Computed properties of Nb2CSi (Imm2)

This crystal was modelled from W2CSi (Imm2; itself made from WC by substitution) by replacing W by Nb.

How was it computed?
Structure relaxed by r2SCAN in our DFT code. Relaxed separately: PBEsol (our DFT code).

Computing times, on virtual CPUs of a shared AMD EPYC server
Method | k-points | One run
r2SCAN (our DFT code) | 14×14×14 | 89 s on 1 CPU
PBEsol (our DFT code) | 14×14×14 | 54 s on 1 CPU
r2SCAN+rVV10+SOC (our DFT code) | 14×14×14 | 1.7 min on 2 CPUs
HSE06 (our DFT code) | 11×11×11 | 64 s on 6 CPUs
HSE03 (our DFT code) | 11×11×11 | 66 s on 6 CPUs
PBEsol+DMFT (w2dynamics) | 14×14×14 | not given
One run is the wall time to compute the 4-atom cell from scratch, at fixed geometry with those k-points, plus any analysis of its bands, orbitals and charges, which differs between methods. DMFT's k-points and times are for primitive cells, which can have fewer atoms, and one run covers its bands and all the iterations of its loop.

The formation energy's elemental references include diamond-cubic C. The plasma energy is the unscreened one, from the bands' slopes on the Fermi surface, which was sampled on a fine grid of its own, and not on the k-mesh. It is not the plasmon's energy, which is shifted by transitions between bands. Among metals that have been measured, Drude fits to optical data mostly come within 10% of such values for simple and noble metals. They are up to about 40% lower for transition metals and their compounds, and lower still for strongly correlated ones. The mean over directions is a root mean square. The resistivity is only the part that phonons cause in a perfect, ordered crystal, by the Boltzmann equation with harmonic phonons and no thermal expansion. In tests, half of 74 compounds measured 1.1 to 2 times r2SCAN's value, or 1.2 to 2.1 times PBEsol's, in part from their defects. A quarter measured more, carbides often several times as much, and a few about a third less than was computed. The mean over directions is the inverse of the mean conductivity, and is near a polycrystal's value.

What does the calculation predict?
Method | Formation energy (eV/atom) | Volume per atom (Å³) | Resistivity from phonons at 300 K (mean over directions), in μΩ cm | Drude plasma energy (mean over directions), in eV
r2SCAN | −0.285 | 13.19 | n/a | 1.89
PBEsol | −0.296 | 12.93 | 85.8 | 2.35

It has no band gap in r2SCAN, and the states at the Fermi level are mainly Nb d. It has none in HSE06 or HSE03 either. VdW-DF2 in the program VASP disagrees on the formation energy, giving −0.055 eV/atom. Dynamical mean-field theory (PBEsol+DMFT in w2dynamics; U = 3 eV and J = 0.48 eV on Nb d) describes the paramagnet at 600 K. Such results depend on U and J. The paramagnet is a Fermi liquid. It has a mass enhancement of 1.1 and no large unscreened d moment.

What is known of its stability?
At 0 K, r2SCAN finds no imaginary vibration in a supercell of 500 atoms.

Where are the atoms?
Orthorhombic, Imm2 (No. 44), with a = 3.049 Å, b = 7.272 Å, c = 4.760 Å
C 2a (0, 0, 0.232)
Si 2b (0, 1/2, 0.459)
Nb 4d (0, 0.304, 0.988)